Relaxed structures: Al2PAs

One point defect at a time was put into Al2PAs: P-on-Al antisite (next to 3 As and 1 P); Al vacancy (next to 1 As and 3 P); H interstitial. The perfect cell has 36 atoms. Its lattice was held, and the atoms relaxed.

A neutral P-on-Al antisite (next to 3 As and 1 P) in Al2PAs (P3m1), 36-atom cell, relaxed in PBEsol (GPAW):
{"group": "R3m", "cell": {"a": 11.811, "c": 19.406}, "sites": [["Al", "3a", 0, 0, 0.6633], ["Al", "3a", 0, 0, 0.9981], ["Al", "9b", 0.2215, 0.1108, 0.8359], ["Al", "9b", 0.2219, 0.4438, 0.837], ["Al", "9b", 0.2221, 0.4441, 0.169], ["Al", "18c", 0.0009, 0.3321, 0.6635], ["As", "9b", 0.2201, 0.4402, 0.0416], ["As", "9b", 0.2215, 0.1107, 0.7089], ["As", "9b", 0.222, 0.111, 0.0431], ["P", "3a", 0, 0, 0.2082], ["P", "3a", 0, 0, 0.3308], ["P", "3a", 0, 0, 0.5404], ["P", "3a", 0, 0, 0.8753], ["P", "18c", 0.0002, 0.3342, 0.2078]]}

A neutral Al vacancy (next to 1 As and 3 P) in Al2PAs (P3m1), 36-atom cell, spin-polarized, relaxed in PBEsol (GPAW):
{"group": "R3m", "cell": {"a": 11.811, "c": 19.406}, "sites": [["Al", "3a", 0, 0, 0.3898], ["Al", "3a", 0, 0, 0.7255], ["Al", "9b", 0.107, 0.2141, 0.8895], ["Al", "9b", 0.1108, 0.2216, 0.552], ["Al", "9b", 0.111, 0.2221, 0.2148], ["Al", "18c", 0.0015, 0.3346, 0.725], ["As", "3a", 0, 0, 0.2625], ["As", "3a", 0, 0, 0.5981], ["As", "3a", 0, 0, 0.9494], ["As", "18c", 0.0001, 0.3337, 0.9305], ["P", "9b", 0.1103, 0.2205, 0.0934], ["P", "9b", 0.1104, 0.2208, 0.7654], ["P", "9b", 0.1108, 0.2216, 0.4295]]}

A neutral H interstitial in Al2PAs (P3m1), 36-atom cell, spin-polarized, relaxed in PBEsol (GPAW):
37
Lattice="0 6.8189 6.4687 -5.9054 3.4095 -6.4687 -5.9054 -3.4095 6.4687" pbc="T T T"
Al -7.872 2.274 -3.192
Al -3.934 2.305 -3.152
Al -5.654 5.584 -3.226
P -5.919 3.369 -2.384
Al -5.888 3.42 -0.024
As -7.875 2.29 0.805
As -3.934 2.257 0.842
As -5.91 5.693 0.849
H -9.839 1.343 2.656
Al -8.118 2.175 3.243
Al -5.901 -1.136 3.277
Al -3.934 2.3 3.31
Al -5.907 5.63 3.314
Al -1.96 5.63 3.314
Al -9.839 5.746 3.269
P -3.934 0.007 4.01
P -5.993 3.336 3.991
P -1.874 3.336 3.991
P -7.859 6.83 4.033
P -3.934 6.797 4.024
P -7.854 -0.04 4.084
P -9.839 3.549 4.142
Al -7.884 0.01 6.445
Al -3.934 0.004 6.379
Al -5.914 3.404 6.358
Al -1.953 3.404 6.358
Al -7.877 6.833 6.407
Al -3.934 6.811 6.395
Al -9.839 3.443 6.495
As -5.897 -1.12 7.274
As -7.862 2.283 7.318
As -3.934 2.286 7.265
As -9.839 5.723 7.333
As -5.91 5.675 7.276
As -1.958 5.675 7.276
P -5.914 3.42 10.502
Al -5.896 3.423 12.875
